Computed properties of MoRuSi2 (P-6m2)

This crystal was derived from MoRuC2 (P-6m2; itself made from MoN by substitution) by replacing C by Si.

How was it computed?
VASP relaxed the cell in PBEsol, with PBE PAW potentials (Si, Mo_sv, Ru_pv), a 520 eV cutoff, Gaussian smearing of 0.1 eV. A copy was also relaxed with the machine-learned potential MACE-MPA-0.

Computing times, on virtual CPUs of a shared server
Method | k-points | One run
PBEsol (VASP) | 13×13×6 | not given
r2SCAN (GPAW) | 13×13×6 | 3.6 min on 2 CPUs
MACE-MPA-0 | n/a | under 1 s on 1 CPU
One run is the wall time to compute the 4-atom cell from scratch, at fixed geometry with those k-points, plus any analysis of its bands, orbitals and charges, which differs between methods.

The plasma energy is the unscreened one, from the bands' slopes on the Fermi surface, which was sampled on a fine grid of its own, and not on the k-mesh. It is not the plasmon's energy, which is shifted by transitions between bands. Among metals that have been measured, Drude fits to optical data mostly come within 10% of such values for simple and noble metals. They are up to about 40% lower for transition metals and their compounds, and lower still for strongly correlated ones. The mean over directions is a root mean square, and can be far from the value in any one direction: here the values in the basal plane and along c differ by a factor of up to 2.4. The product ρλ of resistivity and mean free path follows from the Fermi surface alone, which was sampled on a fine grid of its own, and not on the k-mesh. It assumes one mean free path λ for all electrons, and gives neither ρ nor λ by itself. The smaller it is, the less resistivity a thin film's or wire's surfaces add. As a guide to real films it is rough: among metals that have been measured, fits to resistivity against thickness match it for some, and are larger for most, at times tenfold. The mean over directions is a harmonic one, and can be far from the value in any one direction: here the values in the basal plane and along c differ by a factor of up to 3.4.

Where are the atoms?
The crystal is hexagonal, P-6m2 (No. 187), with a = 3.175 Å, c = 6.480 Å. Its sites are Si 2i (2/3, 1/3, 0.242); Mo 1b (0, 0, 1/2); Ru 1a (0, 0, 0).

What does the calculation predict?
Property | Method and value
Formation energy (eV/atom) | PBEsol gives −0.425, MACE-MPA-0 gives −0.387
Volume per atom (Å³) | PBEsol gives 14.14, MACE-MPA-0 gives 14.17
Drude plasma energy (mean over directions), in eV | PBEsol gives 4.28
Resistivity times mean free path, ρλ (mean over directions), in 10⁻¹⁶ Ω m² | PBEsol gives 13.68

It has no band gap in PBEsol, and the states at the Fermi level are mainly Ru d and Mo d.

What is known of its stability?
At 0 K, PBEsol finds no imaginary vibration at the zone centre.